Orthorhombic Cr2Ni6As3 from first principles

The starting structure is that of Mo2Ni6P3 (Pmmn), with Mo replaced by Cr, and P replaced by As.

Method
VASP relaxed the atoms and the lattice in PBE, with PBE PAW potentials (Cr_pv, Ni_pv, As), a 520 eV cutoff, Gaussian smearing of 0.1 eV and 7×2×5 k-points along the computed cell's own vectors. The spins are collinear and spin–orbit coupling is left out, so no moment has an orbital part. An atom's moment is the part within a sphere round it, so the atoms' moments needn't add up to the cell's. In a test, such moments on V to Ni lay typically 0.2 to 0.4 μB from measured ordered moments. In a test, a search of spin orders like the one below ended with antiparallel spins for three in four known antiferromagnets, and with parallel ones for seven in eight ferromagnets.

Computing times, on virtual CPUs of a shared Intel Xeon server
Method | k-points | Work | Runs | Total CPU time
PBE (VASP) | 7×2×5 | 1 cell of 22 atoms, relaxed | 7 | 7.7 h
A total includes any relaxation, mostly from another method's geometry, and further runs for band edges, spin states, other properties or references, whose cells and meshes can differ.

The PBE formation energy is against the pure elements, each relaxed by the same method, and has no fitted corrections. In a test on known compounds, such values lay typically 0.05 eV per atom from measured enthalpies, and over 0.18 in one case of ten. It doesn't show whether the crystal is stable against other compounds.

Results
Property | Method and value
Net spin moment of the 22-atom cell | PBE gives 0.00 μB
Formation energy | PBE gives −0.153 eV/atom
Volume | PBE gives 12.62 Å³ per atom

In PBE the state given has antiparallel spins that cancel, and no gap or one of under 0.1 eV. Its spins started with sizes of 3 μB on Cr. The crystal was first relaxed from a start with parallel spins, and two other patterns of signs were then tried at that geometry. The lower lay 19 meV per atom of Cr below the first state, so it was relaxed in its turn and is the one given. The first had parallel spins, with a net moment of 11.23 μB for this cell. An order that wasn't tried may lie lower. The relaxation kept the symmetry of the atoms and their starting spins. Any distortions of under 0.02 Å were then averaged out.

Structure
The crystal is orthorhombic (Pmmn). Its 22-atom cell in extended XYZ format, in Å:
22
Lattice="3.5921 0 0 0 13.1713 0 0 0 5.8673" pbc="T T T"
Cr 1.796 8.849 0.786
Cr 0 10.908 5.081
Cr 0 2.263 5.081
Cr 1.796 4.323 0.786
Ni 1.796 1.365 3.254
Ni 1.796 0 5.433
Ni 1.796 9.398 3.715
Ni 0 6.586 0.434
Ni 0 10.359 2.152
Ni 0 2.812 2.152
Ni 1.796 6.586 4.357
Ni 0 0 1.511
Ni 1.796 11.806 3.254
Ni 1.796 3.774 3.715
Ni 0 7.951 2.613
Ni 0 5.22 2.613
As 0 4.761 4.887
As 1.796 11.346 0.98
As 0 0 3.88
As 1.796 6.586 1.987
As 1.796 1.825 0.98
As 0 8.411 4.887

Spin moments in μB, in the same order of atoms:
PBE: 2.66 2.66 −2.66 −2.66 −0.05 0.00 0.25 0.00 0.25 −0.25 0.00 0.00 0.05 −0.25 0.05 −0.05 0.07 −0.07 0.00 0.00 0.07 −0.07